Relaxed structures: In2O3

Films of In2O3 with (11-20) faces were cut to different thicknesses. Each has the bulk's composition, and bare surfaces. The in-plane lattice was held at the bulk's, and all atoms relaxed.

The (11-20) surface of In2O3 (R-3c), 5.5 Å film, relaxed in HSE06:
20
Lattice="7.9869 -0.022 0 -0.4174 5.7837 0 0 0 18.007" pbc="T T F"
O 1.788 2.886 6.622
O 7.094 0.817 6.927
O 4.469 4.934 6.927
In 5.086 1.117 7.646
In 6.477 4.634 7.646
In 0.977 1.392 7.676
In 2.599 4.38 7.676
O 3.101 0.791 8.295
O 0.475 4.982 8.295
O 5.781 2.875 8.556
O 5.99 -0.016 9.451
O 0.684 2.09 9.712
O 2.892 3.683 9.712
In 2.808 1.489 10.331
In 0.768 4.284 10.331
In 6.685 1.742 10.361
In 4.877 4.008 10.361
O 4.678 2.042 11.08
O 6.885 3.709 11.08
O 1.997 -0.005 11.385

The (11-20) surface of In2O3 (R-3c), 5.5 Å film, relaxed in PBEsol:
20
Lattice="7.9996 0.0001 0 -0.4021 5.783 0 0 0 18.007" pbc="T T F"
O 1.799 2.892 6.594
O 7.105 0.841 6.9
O 4.492 4.942 6.9
In 5.092 1.134 7.64
In 6.506 4.649 7.64
In 0.975 1.405 7.675
In 2.623 4.378 7.675
O 3.099 0.792 8.287
O 0.499 4.991 8.287
O 5.799 2.892 8.567
O 6 0 9.44
O 0.7 2.1 9.72
O 2.898 3.683 9.72
In 2.824 1.487 10.332
In 0.774 4.296 10.332
In 6.707 1.758 10.367
In 4.891 4.026 10.367
O 4.693 2.05 11.107
O 6.904 3.733 11.107
O 2 0 11.413

The (11-20) surface of In2O3 (R-3c), 5.5 Å film, relaxed in r2SCAN:
20
Lattice="8.0005 -0.0105 0 -0.4098 5.7884 0 0 0 18.007" pbc="T T F"
O 1.795 2.892 6.608
O 7.105 0.833 6.914
O 4.486 4.94 6.914
In 5.094 1.131 7.638
In 6.497 4.642 7.638
In 0.98 1.394 7.672
In 2.61 4.389 7.672
O 3.103 0.794 8.293
O 0.487 4.989 8.293
O 5.795 2.886 8.568
O 6 -0.008 9.439
O 0.692 2.095 9.714
O 2.898 3.689 9.714
In 2.815 1.495 10.335
In 0.776 4.288 10.335
In 6.702 1.748 10.369
In 4.889 4.025 10.369
O 4.69 2.045 11.093
O 6.9 3.727 11.093
O 2 -0.003 11.399

The (11-20) surface of In2O3 (R-3c), 5.5 Å film, relaxed in r2SCAN+rVV10:
20
Lattice="7.9763 0.0022 0 -0.3994 5.7653 0 0 0 18.007" pbc="T T F"
O 1.794 2.883 6.603
O 7.083 0.845 6.91
O 4.482 4.924 6.91
In 5.077 1.139 7.636
In 6.488 4.629 7.636
In 0.977 1.392 7.673
In 2.612 4.374 7.673
O 3.094 0.796 8.295
O 0.495 4.97 8.295
O 5.783 2.884 8.577
O 5.982 0.002 9.43
O 0.695 2.087 9.712
O 2.894 3.679 9.712
In 2.811 1.492 10.334
In 0.777 4.275 10.334
In 6.688 1.747 10.371
In 4.878 4.022 10.371
O 4.682 2.041 11.097
O 6.883 3.728 11.097
O 1.994 0.001 11.403

The (11-20) surface of In2O3 (R-3c), 8.3 Å film, relaxed in HSE06:
30
Lattice="7.9869 -0.022 0 -0.4174 5.7837 0 0 0 20.7633" pbc="T T F"
O 1.788 2.886 6.572
O 7.1 0.782 6.907
O 4.463 4.969 6.907
In 0.973 1.377 7.604
In 2.603 4.396 7.604
In 5.111 1.133 7.694
In 6.452 4.617 7.694
O 3.092 0.828 8.32
O 0.484 4.945 8.32
O 5.781 2.875 8.656
O 5.99 -0.016 9.41
O 0.657 2.042 9.621
O 2.919 3.731 9.621
In 2.746 1.639 10.285
In 0.83 4.134 10.285
In 6.739 1.628 10.478
In 4.824 4.123 10.478
O 4.65 2.031 11.143
O 6.913 3.72 11.143
O 1.997 -0.005 11.353
O 1.788 2.886 12.107
O 7.086 0.817 12.443
O 4.477 4.934 12.443
In 1.118 1.144 13.07
In 2.458 4.628 13.07
In 4.966 1.366 13.16
In 6.596 4.385 13.16
O 3.107 0.793 13.856
O 0.469 4.98 13.856
O 5.781 2.875 14.191

The (11-20) surface of In2O3 (R-3c), 8.3 Å film, relaxed in PBEsol:
30
Lattice="7.9996 0.0001 0 -0.4021 5.783 0 0 0 20.7633" pbc="T T F"
O 1.799 2.892 6.538
O 7.11 0.804 6.874
O 4.487 4.979 6.874
In 0.973 1.387 7.597
In 2.625 4.396 7.597
In 5.116 1.152 7.683
In 6.481 4.631 7.683
O 3.092 0.829 8.308
O 0.506 4.954 8.308
O 5.799 2.892 8.667
O 6 0 9.396
O 0.668 2.045 9.62
O 2.93 3.738 9.62
In 2.76 1.64 10.287
In 0.838 4.143 10.287
In 6.76 1.64 10.477
In 4.837 4.143 10.477
O 4.668 2.045 11.143
O 6.929 3.738 11.143
O 2 0 11.367
O 1.799 2.892 12.097
O 7.092 0.829 12.455
O 4.505 4.954 12.455
In 1.116 1.152 13.08
In 2.481 4.631 13.08
In 4.973 1.387 13.166
In 6.624 4.396 13.166
O 3.111 0.804 13.889
O 0.487 4.979 13.889
O 5.799 2.892 14.225

The (11-20) surface of In2O3 (R-3c), 8.3 Å film, relaxed in r2SCAN:
30
Lattice="8.0005 -0.0105 0 -0.4098 5.7884 0 0 0 20.7633" pbc="T T F"
O 1.795 2.892 6.556
O 7.11 0.801 6.892
O 4.481 4.972 6.892
In 0.978 1.377 7.599
In 2.612 4.406 7.599
In 5.117 1.147 7.682
In 6.474 4.626 7.682
O 3.097 0.828 8.315
O 0.494 4.955 8.315
O 5.795 2.886 8.667
O 6 -0.008 9.399
O 0.664 2.044 9.619
O 2.927 3.739 9.619
In 2.754 1.643 10.291
In 0.836 4.14 10.291
In 6.754 1.638 10.472
In 4.837 4.135 10.472
O 4.664 2.039 11.145
O 6.927 3.734 11.145
O 2 -0.003 11.365
O 1.795 2.892 12.096
O 7.097 0.823 12.448
O 4.494 4.949 12.448
In 1.117 1.152 13.082
In 2.473 4.631 13.082
In 4.978 1.372 13.164
In 6.612 4.401 13.164
O 3.109 0.806 13.871
O 0.481 4.977 13.871
O 5.795 2.886 14.208

The (11-20) surface of In2O3 (R-3c), 8.3 Å film, relaxed in r2SCAN+rVV10:
30
Lattice="7.9763 0.0022 0 -0.3994 5.7653 0 0 0 20.7633" pbc="T T F"
O 1.794 2.883 6.555
O 7.086 0.814 6.892
O 4.479 4.954 6.892
In 0.975 1.375 7.603
In 2.613 4.391 7.603
In 5.1 1.155 7.681
In 6.465 4.614 7.681
O 3.088 0.828 8.319
O 0.501 4.938 8.319
O 5.783 2.884 8.677
O 5.982 0.002 9.394
O 0.666 2.036 9.619
O 2.922 3.73 9.619
In 2.751 1.638 10.294
In 0.838 4.129 10.294
In 6.739 1.639 10.469
In 4.826 4.13 10.469
O 4.654 2.037 11.144
O 6.911 3.731 11.144
O 1.994 0.001 11.369
O 1.794 2.883 12.086
O 7.076 0.83 12.444
O 4.489 4.939 12.444
In 1.112 1.154 13.082
In 2.477 4.613 13.082
In 4.964 1.376 13.16
In 6.602 4.393 13.16
O 3.098 0.813 13.871
O 0.491 4.953 13.871
O 5.783 2.884 14.208

The (11-20) surface of In2O3 (R-3c), 11.0 Å film, relaxed in HSE06:
40
Lattice="7.9869 -0.022 0 -0.4174 5.7837 0 0 0 23.5197" pbc="T T F"
O 1.788 2.886 6.557
O 7.102 0.79 6.918
O 4.461 4.961 6.918
In 0.986 1.382 7.607
In 2.59 4.391 7.607
In 5.097 1.123 7.701
In 6.466 4.627 7.701
O 3.087 0.827 8.351
O 0.489 4.946 8.351
O 5.781 2.875 8.663
O 5.99 -0.016 9.401
O 0.661 2.057 9.605
O 2.915 3.716 9.605
In 2.713 1.62 10.34
In 0.863 4.153 10.34
In 6.75 1.656 10.423
In 4.813 4.094 10.423
O 4.655 2.007 11.158
O 6.908 3.744 11.158
O 1.997 -0.005 11.478
O 1.788 2.886 12.041
O 7.117 0.852 12.361
O 4.446 4.898 12.361
In 5.022 1.202 13.097
In 6.541 4.548 13.097
In 1.072 1.261 13.179
In 2.504 4.512 13.179
O 3.124 0.824 13.914
O 0.452 4.949 13.914
O 5.781 2.875 14.119
O 5.99 -0.016 14.857
O 0.697 2.054 15.169
O 2.879 3.719 15.169
In 6.675 1.735 15.819
In 4.888 4.015 15.819
In 2.799 1.499 15.913
In 0.777 4.274 15.913
O 4.67 2.069 16.602
O 6.893 3.682 16.602
O 1.997 -0.005 16.963

The (11-20) surface of In2O3 (R-3c), 11.0 Å film, relaxed in PBEsol:
40
Lattice="7.9996 0.0001 0 -0.4021 5.783 0 0 0 23.5197" pbc="T T F"
O 1.799 2.892 6.519
O 7.113 0.812 6.878
O 4.484 4.972 6.878
In 0.986 1.391 7.595
In 2.612 4.392 7.595
In 5.102 1.142 7.683
In 6.495 4.641 7.683
O 3.087 0.826 8.335
O 0.511 4.957 8.335
O 5.799 2.892 8.661
O 6 0 9.382
O 0.672 2.063 9.6
O 2.926 3.72 9.6
In 2.729 1.619 10.336
In 0.869 4.164 10.336
In 6.769 1.669 10.417
In 4.828 4.115 10.417
O 4.673 2.021 11.153
O 6.925 3.763 11.153
O 2 0 11.488
O 1.799 2.892 12.031
O 7.126 0.871 12.367
O 4.471 4.912 12.367
In 5.029 1.223 13.103
In 6.568 4.56 13.103
In 1.07 1.273 13.183
In 2.527 4.51 13.183
O 3.127 0.828 13.92
O 0.471 4.955 13.92
O 5.799 2.892 14.138
O 6 0 14.858
O 0.712 2.065 15.185
O 2.886 3.718 15.185
In 6.696 1.75 15.836
In 4.901 4.033 15.836
In 2.813 1.501 15.925
In 0.785 4.282 15.925
O 4.685 2.08 16.642
O 6.912 3.703 16.642
O 2 0 17.001

The (11-20) surface of In2O3 (R-3c), 11.0 Å film, relaxed in r2SCAN:
40
Lattice="8.0005 -0.0105 0 -0.4098 5.7884 0 0 0 23.5197" pbc="T T F"
O 1.795 2.892 6.539
O 7.112 0.808 6.897
O 4.479 4.964 6.897
In 0.99 1.382 7.599
In 2.601 4.401 7.599
In 5.104 1.137 7.684
In 6.487 4.636 7.684
O 3.093 0.826 8.342
O 0.498 4.957 8.342
O 5.795 2.886 8.666
O 6 -0.008 9.386
O 0.668 2.06 9.601
O 2.923 3.723 9.601
In 2.724 1.624 10.34
In 0.867 4.159 10.34
In 6.764 1.664 10.416
In 4.827 4.108 10.416
O 4.667 2.016 11.158
O 6.923 3.757 11.158
O 2 -0.003 11.483
O 1.795 2.892 12.037
O 7.128 0.863 12.362
O 4.463 4.91 12.362
In 5.032 1.214 13.103
In 6.559 4.558 13.103
In 1.072 1.265 13.18
In 2.519 4.518 13.18
O 3.127 0.829 13.919
O 0.463 4.954 13.919
O 5.795 2.886 14.134
O 6 -0.008 14.854
O 0.703 2.063 15.178
O 2.888 3.72 15.178
In 6.691 1.742 15.836
In 4.899 4.031 15.836
In 2.805 1.507 15.921
In 0.785 4.276 15.921
O 4.684 2.07 16.622
O 6.907 3.702 16.622
O 2 -0.003 16.981

The (11-20) surface of In2O3 (R-3c), 11.0 Å film, relaxed in r2SCAN+rVV10:
40
Lattice="7.9763 0.0022 0 -0.3994 5.7653 0 0 0 23.5197" pbc="T T F"
O 1.794 2.883 6.541
O 7.088 0.822 6.899
O 4.477 4.947 6.899
In 0.987 1.379 7.605
In 2.602 4.387 7.605
In 5.088 1.145 7.685
In 6.478 4.623 7.685
O 3.084 0.826 8.348
O 0.504 4.94 8.348
O 5.783 2.884 8.676
O 5.982 0.002 9.384
O 0.671 2.052 9.604
O 2.918 3.714 9.604
In 2.722 1.618 10.343
In 0.867 4.148 10.343
In 6.748 1.665 10.417
In 4.817 4.104 10.417
O 4.657 2.015 11.159
O 6.908 3.753 11.159
O 1.994 0.001 11.487
O 1.794 2.883 12.033
O 7.108 0.871 12.361
O 4.458 4.898 12.361
In 5.017 1.221 13.103
In 6.548 4.547 13.103
In 1.067 1.265 13.177
In 2.522 4.501 13.177
O 3.117 0.832 13.915
O 0.471 4.935 13.915
O 5.783 2.884 14.136
O 5.982 0.002 14.844
O 0.704 2.058 15.172
O 2.885 3.709 15.172
In 6.677 1.741 15.835
In 4.888 4.028 15.835
In 2.802 1.505 15.914
In 0.787 4.262 15.914
O 4.677 2.064 16.621
O 6.889 3.704 16.621
O 1.994 0.001 16.978
